Tetragonal Fe4Pt5Pd from first principles

The starting structure is a calculated one from the Alexandria database (agm006033362).

Method
We optimised the atoms and lattice with plane-wave r2SCAN in VASP, keeping the symmetry. We then ran MS-B86bl (VASP) on the result. For comparison we relaxed it with PBEsol (VASP) and the machine-learned potential PET-OMat-S.

Computing times, on virtual CPUs of a shared Intel Xeon server
Method | k-points | One run
r2SCAN (VASP) | 12×12×2 | not given
PBEsol (VASP) | 12×12×2 | not given
MS-B86bl (VASP) | 12×12×2 | not given
r2SCAN+SOC (VASP) | 12×12×2 | not given
LAK (VASP) | 12×12×2 | not given
PET-OMat-S | n/a | under 1 s on 1 CPU
PBEsol+DMFT (w2dynamics) | 12×12×2 | 15 min on 16 CPUs
One run is the wall time to compute the 10-atom cell from scratch, at fixed geometry with those k-points, plus any analysis of its bands, orbitals and charges, which differs between methods. DMFT's k-points and times are for primitive cells, which can have fewer atoms, and one run covers its bands and all the iterations of its loop.

r2SCAN tends to overstate a metal's moments. MS-B86bl is a meta-GGA “made simple”, meant for molecules on metals. The density of states is a broadened average over interpolated bands, and can be 20% or more from the value at the Fermi level itself. Bulk Fe4Pt5Pd was computed with parallel spins. At its relaxed geometry under PBEsol, one antiparallel start ends about 80 meV per magnetic atom higher, and no other order was tried.

Structure
The crystal is tetragonal, P4/mmm (No. 123), with a = 2.735 Å, c = 18.948 Å. Its sites are Fe 2g (0, 0, 0.2052), 2g (0, 0, 0.4019); Pd 1a (0, 0, 0); Pt 1d (1/2, 1/2, 1/2), 2h (1/2, 1/2, 0.1095), 2h (1/2, 1/2, 0.3039).

Properties
Property | r2SCAN | PBEsol | PET-OMat-S | MS-B86bl
Formation energy (eV/atom) | −0.308 | −0.189 | −0.222 | n/a
Bulk modulus (GPa) | n/a | n/a | 186 | n/a
Density of states within 0.4 eV of E_F (states/eV per atom) | 0.68 | 0.89 | n/a | 0.76

Stability
At 0 K, PET-OMat-S finds no imaginary vibration at the zone centre.